Computed properties of MgZrPdCu (F-43m)

The starting structure is a calculated one from the Alexandria database (agm001344364).

How was it computed?
Our DFT code relaxed the cell in r2SCAN, with our DFT code's soft PAW datasets, plane waves to 500 eV, Gaussian smearing of 0.1 eV. That geometry also served for the hybrid HSE06 (our DFT code). A copy was also relaxed with PBEsol (our DFT code) and the machine-learned potential PET-OMat-S.

Computing times, on virtual CPUs of a shared AMD EPYC server
Method | k-points | One run
r2SCAN (our DFT code) | 9×9×9 | 36 s on 1 CPU
r2SCAN (VASP) | 9×9×9 | not given
PBEsol (our DFT code) | 9×9×9 | 19 s on 1 CPU
mBEEF (VASP) | 9×9×9 | not given
r2SCAN+SOC (our DFT code) | 9×9×9 | 1.7 min on 1 CPU
HSE06 (our DFT code) | 9×9×9 | 50 s on 6 CPUs
PET-OMat-S | n/a | under 1 s on 1 CPU
One run is the wall time to compute the 4-atom cell from scratch, at fixed geometry with those k-points, plus any analysis of its bands, orbitals and charges, which differs between methods.

The Fermi velocity is from interpolated bands, which at times puts it 10 to 20% too low. HSE06 tends to make a metal's bands too wide and its moments too large, so a GGA is often nearer to measurement. The density of states is a broadened average over interpolated bands, and can be 20% or more from the value at the Fermi level itself.

Where are the atoms?
The crystal is cubic (F-43m). Its primitive cell in fractional coordinates:
a, b, c = 4.559, 4.559, 4.559 Å; α, β, γ = 60°, 60°, 60°
Mg 0 0 0
Cu 0.25 0.25 0.25
Zr 0.5 0.5 0.5
Pd 0.75 0.75 0.75

What is known of its stability?
At 0 K, PBEsol finds no imaginary vibration at the zone centre.

What does the calculation predict?
Formation energy (eV/atom): r2SCAN gives −0.428, PBEsol gives −0.417, PET-OMat-S gives −0.431
Volume per atom (Å³): r2SCAN gives 16.75, PBEsol gives 16.43, PET-OMat-S gives 17.02
Bulk modulus (GPa): PBEsol gives 123, PET-OMat-S gives 109
Density of states at E_F (states/eV per atom): r2SCAN gives 0.75, HSE06 gives 0.69, PBEsol gives 0.80
Shear modulus (GPa): PBEsol gives 41, PET-OMat-S gives 33
Debye temperature from elasticity (K): PBEsol gives 314, PET-OMat-S gives 282
Highest phonon at Γ (cm⁻¹): PBEsol gives 269, PET-OMat-S gives 256
Mean Fermi velocity (10⁵ m/s): r2SCAN gives 4.2, HSE06 gives 4.6, PBEsol gives 3.9

It has no band gap in r2SCAN. It has none in HSE06 either.